Relaxed structures from a DFT study of In on Si's site in Si2CN4 (Aea2)

They can include metastable forms and reference structures, such as a clean host or a free molecule. Learned potentials proposed many of the starting structures, and made any amorphous part.

A periodic cell (C12InN48Si23, charge +1, net moment 2 μB), relaxed in DD-RSH-CAM:
84
Lattice="10.9346 0 0 5.4673 -6.963 -7.2743 5.4673 6.963 -7.2743" pbc="T T T"
C 16.386 0.027 -14.361
C 10.669 -0.329 -14.192
N 19.356 -1.165 -11.949
N 13.871 -1.141 -11.92
C 13.694 0.032 -11.947
C 19.142 0.01 -11.938
N 13.517 1.219 -11.948
N 18.912 1.175 -11.874
Si 7.784 -4.183 -9.796
Si 15.831 -2.749 -9.759
Si 13.168 -4.138 -9.687
Si 10.448 -2.78 -9.72
Si 16.969 2.797 -9.714
Si 11.474 2.856 -9.699
Si 8.722 4.125 -9.662
Si 14.253 4.18 -9.645
N 10.684 -1.133 -9.464
C 10.934 0.035 -9.508
C 16.485 -0.023 -9.482
N 16.696 1.135 -9.536
N 11.179 1.2 -9.507
N 16.28 -1.201 -9.379
N 17.153 -3.733 -9.126
N 8.936 -3.232 -8.955
N 11.67 -3.715 -8.941
N 14.422 -3.224 -8.917
N 7.511 3.172 -8.911
N 12.972 3.262 -8.949
N 15.723 3.656 -8.927
N 10.235 3.772 -8.932
Si 11.512 -4.135 -7.279
Si 8.838 -2.795 -7.301
Si 14.163 -2.717 -7.258
Si 7.708 2.755 -7.259
Si 13.137 2.857 -7.287
Si 15.943 3.967 -7.26
Si 10.403 4.176 -7.276
In 5.743 -4.475 -7.2
N 13.578 -1.143 -7.244
C 13.525 0.043 -7.166
N 11.119 -5.761 -7.082
C 8.232 -0.053 -7.073
N 8.169 1.127 -7.087
N 13.448 1.225 -7.06
N 10.701 5.82 -7.052
N 8.293 -1.252 -7.017
N 5.593 5.503 -6.972
N 15.741 -6.174 -6.8
N 7.648 -3.786 -6.454
N 12.995 -3.749 -6.51
N 10.291 -3.182 -6.509
N 6.185 2.964 -6.5
N 11.645 3.256 -6.525
N 14.407 3.74 -6.538
N 8.897 3.764 -6.52
N 15.622 -2.89 -6.432
Si 11.5 2.851 -4.874
Si 8.734 4.166 -4.868
Si 14.255 4.172 -4.893
Si 13.161 -4.143 -4.846
Si 10.45 -2.775 -4.836
Si 4.896 -2.721 -4.782
Si 6.034 2.783 -4.804
Si 7.725 -4.098 -4.726
N 10.785 -1.13 -4.66
C 10.954 0.049 -4.648
N 11.119 1.23 -4.59
C 5.466 0.025 -4.401
N 5.69 1.192 -4.405
N 5.239 -1.139 -4.321
N 13.043 3.185 -4.157
N 6.175 -3.716 -4.103
N 11.656 -3.742 -4.089
N 7.539 3.221 -4.079
N 4.813 3.792 -4.107
N 10.259 3.816 -4.131
N 3.423 -3.207 -4.036
N 8.945 -3.128 -4.049
N 2.894 -1.183 -2.165
C 2.673 -0.024 -2.178
C 8.289 0.024 -2.168
N 8.022 1.184 -2.204
N 8.568 -1.134 -2.095
N 2.424 1.156 -2.128
